Relaxed structures: MoCoGaC

The crystal structure of MoCoGaC was changed from P-3m1 to P63mc or P-6m2. The composition was held, and the atoms and the lattice relaxed within each structure's symmetry.

MoCoGaC (P-3m1), relaxed in HSE06:
{"group": "P-3m1", "cell": {"a": 2.924, "c": 12.462}, "sites": [["C", "1a", 0, 0, 0], ["C", "1b", 0, 0, 0.5], ["Co", "2d", "1/3", "2/3", 0.4271], ["Ga", "2d", "1/3", "2/3", 0.7266], ["Mo", "2d", "1/3", "2/3", 0.0992]]}

MoCoGaC (P-3m1), relaxed in HISS:
{"group": "P-3m1", "cell": {"a": 2.899, "c": 12.451}, "sites": [["C", "1a", 0, 0, 0], ["C", "1b", 0, 0, 0.5], ["Co", "2d", "1/3", "2/3", 0.4267], ["Ga", "2d", "1/3", "2/3", 0.7257], ["Mo", "2d", "1/3", "2/3", 0.1001]]}

MoCoGaC (P63mc), relaxed in PBEsol:
{"group": "P6_3mc", "cell": {"a": 2.977, "c": 12.118}, "sites": [["C", "2a", 0, 0, 0.3973], ["Co", "2b", "1/3", "2/3", 0.3309], ["Ga", "2b", "1/3", "2/3", 0.6736], ["Mo", "2b", "1/3", "2/3", 0.9986]]}

MoCoGaC (P63mc), relaxed in r2SCAN+rVV10:
{"group": "P6_3mc", "cell": {"a": 2.975, "c": 12.205}, "sites": [["C", "2a", 0, 0, 0.3976], ["Co", "2b", "1/3", "2/3", 0.3303], ["Ga", "2b", "1/3", "2/3", 0.6731], ["Mo", "2b", "1/3", "2/3", 0.9994]]}

MoCoGaC (P63mc), relaxed in HSE06:
{"group": "P6_3mc", "cell": {"a": 2.962, "c": 12.221}, "sites": [["C", "2a", 0, 0, 0.399], ["Co", "2b", "1/3", "2/3", 0.3305], ["Ga", "2b", "1/3", "2/3", 0.6724], ["Mo", "2b", "1/3", "2/3", 0.9985]]}

MoCoGaC (P63mc), relaxed in HISS:
{"group": "P6_3mc", "cell": {"a": 2.943, "c": 12.192}, "sites": [["C", "2a", 0, 0, 0.3994], ["Co", "2b", "1/3", "2/3", 0.3299], ["Ga", "2b", "1/3", "2/3", 0.6722], ["Mo", "2b", "1/3", "2/3", 0.9988]]}

MoCoGaC (P-6m2), relaxed in PBEsol:
{"group": "P-6m2", "cell": {"a": 2.985, "c": 12.055}, "sites": [["C", "2i", "2/3", "1/3", 0.2212], ["Co", "2h", "1/3", "2/3", 0.1553], ["Ga", "1a", 0, 0, 0], ["Ga", "1d", "1/3", "2/3", 0.5], ["Mo", "2g", 0, 0, 0.3233]]}

MoCoGaC (P-6m2), relaxed in r2SCAN+rVV10:
{"group": "P-6m2", "cell": {"a": 2.982, "c": 12.149}, "sites": [["C", "2i", "2/3", "1/3", 0.2219], ["Co", "2h", "1/3", "2/3", 0.1553], ["Ga", "1a", 0, 0, 0], ["Ga", "1d", "1/3", "2/3", 0.5], ["Mo", "2g", 0, 0, 0.3245]]}

MoCoGaC (P-6m2), relaxed in HSE06:
{"group": "P-6m2", "cell": {"a": 2.968, "c": 12.181}, "sites": [["C", "2i", "2/3", "1/3", 0.2232], ["Co", "2h", "1/3", "2/3", 0.156], ["Ga", "1a", 0, 0, 0], ["Ga", "1d", "1/3", "2/3", 0.5], ["Mo", "2g", 0, 0, 0.324]]}

MoCoGaC (P-6m2), relaxed in HISS:
{"group": "P-6m2", "cell": {"a": 2.946, "c": 12.169}, "sites": [["C", "2i", "2/3", "1/3", 0.2238], ["Co", "2h", "1/3", "2/3", 0.1558], ["Ga", "1a", 0, 0, 0], ["Ga", "1d", "1/3", "2/3", 0.5], ["Mo", "2g", 0, 0, 0.3245]]}
